Relaxed structures: WRu5

Films of WRu5 with (10-10) faces were cut to different thicknesses. Each has the bulk's composition, and bare surfaces. Indices refer to the conventional cell of the ordered crystal (P-62m). On the hexagonal axes of the simpler crystal in which Ru and W aren't told apart, (10-10) is of the type {11-20}. The in-plane lattice was held at the bulk's, and all atoms relaxed.

WRu5 (P-62m), relaxed in r2SCAN+rVV10:
{"group": "P-62m", "cell": {"a": 4.717, "c": 4.286}, "sites": [["Ru", "2c", "1/3", "2/3", 0], ["Ru", "3g", 0, 0.6606, 0.5], ["W", "1a", 0, 0, 0]]}

The (10-10) surface of WRu5 (P-62m), 4.1 Å film, relaxed in r2SCAN:
6
Lattice="4.7302 0 0 0 4.2956 0 0 0 15.7684" pbc="T T F"
Ru 0.196 0 6.647
Ru 1.401 2.148 6.631
W 2.446 0 7.884
Ru 3.82 2.148 7.884
Ru 0.196 0 9.121
Ru 1.401 2.148 9.137

The (10-10) surface of WRu5 (P-62m), 4.1 Å film, relaxed in PBEsol:
6
Lattice="4.7089 0 0 0 4.2809 0 0 0 15.7684" pbc="T T F"
Ru 0.179 0 6.648
Ru 1.404 2.14 6.637
W 2.437 0 7.884
Ru 3.815 2.14 7.884
Ru 0.179 0 9.12
Ru 1.404 2.14 9.132

The (10-10) surface of WRu5 (P-62m), 4.1 Å film, relaxed in r2SCAN+rVV10:
6
Lattice="4.717 0 0 0 4.2867 0 0 0 15.7684" pbc="T T F"
Ru 0.188 0 6.645
Ru 1.402 2.143 6.632
W 2.442 0 7.884
Ru 3.813 2.143 7.884
Ru 0.188 0 9.123
Ru 1.402 2.143 9.137

The (10-10) surface of WRu5 (P-62m), 8.2 Å film, relaxed in r2SCAN:
12
Lattice="4.7302 0 0 0 4.2956 0 0 0 19.8464" pbc="T T F"
Ru 0.054 0 6.623
Ru 1.535 2.148 6.574
W 2.362 0 7.841
Ru 3.942 2.148 7.912
Ru 1.575 2.148 9.246
Ru 4.722 0 9.257
Ru 2.357 0 10.589
Ru 3.94 2.148 10.6
Ru 1.576 2.148 11.935
W 4.727 0 12.005
Ru 2.419 0 13.223
Ru 3.9 2.148 13.273

The (10-10) surface of WRu5 (P-62m), 8.2 Å film, relaxed in PBEsol:
12
Lattice="4.7089 0 0 0 4.2809 0 0 0 19.8464" pbc="T T F"
Ru 0.043 0 6.637
Ru 1.528 2.14 6.594
W 2.353 0 7.847
Ru 3.929 2.14 7.921
Ru 4.705 0 9.261
Ru 1.569 2.14 9.251
Ru 2.35 0 10.586
Ru 3.924 2.14 10.596
Ru 1.574 2.14 11.926
W 4.708 0 11.999
Ru 2.397 0 13.209
Ru 3.883 2.14 13.252

The (10-10) surface of WRu5 (P-62m), 8.2 Å film, relaxed in r2SCAN+rVV10:
12
Lattice="4.717 0 0 0 4.2867 0 0 0 19.8464" pbc="T T F"
Ru 0.044 0 6.626
Ru 1.539 2.143 6.577
W 2.354 0 7.845
Ru 3.934 2.143 7.918
Ru 1.571 2.143 9.248
Ru 4.709 0 9.259
Ru 2.35 0 10.587
Ru 3.93 2.143 10.598
Ru 1.576 2.143 11.928
W 4.712 0 12.002
Ru 2.403 0 13.22
Ru 3.897 2.143 13.27

The (10-10) surface of WRu5 (P-62m), 12.2 Å film, relaxed in r2SCAN:
18
Lattice="4.7302 0 0 0 4.2956 0 0 0 23.9244" pbc="T T F"
Ru 0.106 0 6.601
Ru 1.496 2.148 6.569
W 2.361 0 7.853
Ru 3.926 2.148 7.881
Ru 0 0 9.239
Ru 1.573 2.148 9.24
Ru 2.363 0 10.594
Ru 3.928 2.148 10.577
W 0.005 0 11.962
Ru 1.599 2.148 11.962
Ru 2.363 0 13.33
Ru 3.928 2.148 13.348
Ru 0 0 14.686
Ru 1.573 2.148 14.685
Ru 3.926 2.148 16.043
W 2.361 0 16.071
Ru 0.106 0 17.323
Ru 1.496 2.148 17.355

The (10-10) surface of WRu5 (P-62m), 12.2 Å film, relaxed in PBEsol:
18
Lattice="4.7089 0 0 0 4.2809 0 0 0 23.9244" pbc="T T F"
Ru 0.081 0 6.626
Ru 1.498 2.14 6.599
W 2.351 0 7.86
Ru 3.915 2.14 7.904
Ru 0.001 0 9.252
Ru 1.569 2.14 9.253
Ru 2.354 0 10.6
Ru 3.912 2.14 10.583
W 0.006 0 11.962
Ru 1.594 2.14 11.962
Ru 2.354 0 13.324
Ru 3.912 2.14 13.341
Ru 0.001 0 14.672
Ru 1.569 2.14 14.671
Ru 3.915 2.14 16.021
W 2.351 0 16.064
Ru 0.081 0 17.298
Ru 1.498 2.14 17.325

The (10-10) surface of WRu5 (P-62m), 12.2 Å film, relaxed in r2SCAN+rVV10:
18
Lattice="4.717 0 0 0 4.2867 0 0 0 23.9244" pbc="T T F"
Ru 0.092 0 6.61
Ru 1.501 2.143 6.579
W 2.353 0 7.859
Ru 3.919 2.143 7.893
Ru 0 0 9.246
Ru 1.57 2.143 9.247
Ru 2.356 0 10.598
Ru 3.918 2.143 10.58
W 0.004 0 11.962
Ru 1.596 2.143 11.962
Ru 2.356 0 13.326
Ru 3.918 2.143 13.344
Ru 0 0 14.678
Ru 1.57 2.143 14.677
Ru 3.919 2.143 16.031
W 2.353 0 16.065
Ru 0.092 0 17.315
Ru 1.501 2.143 17.346

The (10-10) surface of WRu5 (P-62m), 16.3 Å film, relaxed in r2SCAN:
24
Lattice="4.7302 0 0 0 4.2956 0 0 0 28.0024" pbc="T T F"
Ru 0.104 0 6.59
Ru 1.498 2.148 6.568
W 2.362 0 7.845
Ru 3.927 2.148 7.873
Ru 4.729 0 9.233
Ru 1.57 2.148 9.231
Ru 2.367 0 10.581
Ru 3.928 2.148 10.568
Ru 1.602 2.148 11.946
W 0 0 11.957
Ru 2.366 0 13.315
Ru 3.929 2.148 13.345
Ru 0.001 0 14.687
Ru 1.564 2.148 14.658
W 2.365 0 16.045
Ru 3.967 2.148 16.056
Ru 0.002 0 17.422
Ru 1.563 2.148 17.434
Ru 2.364 0 18.77
Ru 3.935 2.148 18.771
Ru 1.562 2.148 20.129
W 4.727 0 20.157
Ru 2.469 0 21.412
Ru 3.863 2.148 21.434

The (10-10) surface of WRu5 (P-62m), 16.3 Å film, relaxed in PBEsol:
24
Lattice="4.7089 0 0 0 4.2809 0 0 0 28.0024" pbc="T T F"
Ru 0.08 0 6.626
Ru 1.497 2.14 6.606
W 2.351 0 7.861
Ru 3.915 2.14 7.907
Ru 0.001 0 9.256
Ru 1.565 2.14 9.254
Ru 2.357 0 10.595
Ru 3.912 2.14 10.584
W 0.001 0 11.966
Ru 1.596 2.14 11.955
Ru 2.356 0 13.318
Ru 3.912 2.14 13.348
Ru 0.002 0 14.685
Ru 1.558 2.14 14.655
W 2.356 0 16.036
Ru 3.951 2.14 16.048
Ru 0.003 0 17.407
Ru 1.557 2.14 17.418
Ru 2.355 0 18.747
Ru 3.92 2.14 18.749
W 4.706 0 20.141
Ru 1.561 2.14 20.095
Ru 2.434 0 21.376
Ru 3.852 2.14 21.396

The (10-10) surface of WRu5 (P-62m), 16.3 Å film, relaxed in r2SCAN+rVV10:
24
Lattice="4.717 0 0 0 4.2867 0 0 0 28.0024" pbc="T T F"
Ru 0.09 0 6.605
Ru 1.502 2.143 6.583
W 2.354 0 7.857
Ru 3.919 2.143 7.893
Ru 4.716 0 9.245
Ru 1.567 2.143 9.244
Ru 2.36 0 10.59
Ru 3.918 2.143 10.577
W 0 0 11.962
Ru 1.598 2.143 11.951
Ru 2.36 0 13.316
Ru 3.919 2.143 13.347
Ru 0.001 0 14.686
Ru 1.56 2.143 14.656
W 2.359 0 16.04
Ru 3.957 2.143 16.051
Ru 0.002 0 17.413
Ru 1.559 2.143 17.425
Ru 2.357 0 18.757
Ru 3.925 2.143 18.759
W 4.712 0 20.145
Ru 1.561 2.143 20.11
Ru 2.448 0 21.398
Ru 3.861 2.143 21.42
